Relaxed structures: CoPtNi

Superlattices of CoPtNi and FePtNi were built with (0001) interfaces. Each has n planes of Co and then n of Fe, and n was varied. Each stands free: its atoms and lattice relaxed, so the two kinds of layer share one in-plane lattice. The two pure crystals are given unstrained, in the same structure.

FeCoPt2Ni2 (P-6m2), 2 + 2 superlattice, spin-polarized, relaxed in PBEsol (VASP):
{"group": "P-6m2", "cell": {"a": 4.059, "c": 10.362}, "sites": [["Co", "2g", 0, 0, 0.3753], ["Fe", "2g", 0, 0, 0.129], ["Ni", "2h", "1/3", "2/3", 0.1258], ["Ni", "2h", "1/3", "2/3", 0.3755], ["Pt", "1e", "2/3", "1/3", 0], ["Pt", "1f", "2/3", "1/3", 0.5], ["Pt", "2i", "2/3", "1/3", 0.2507]]}
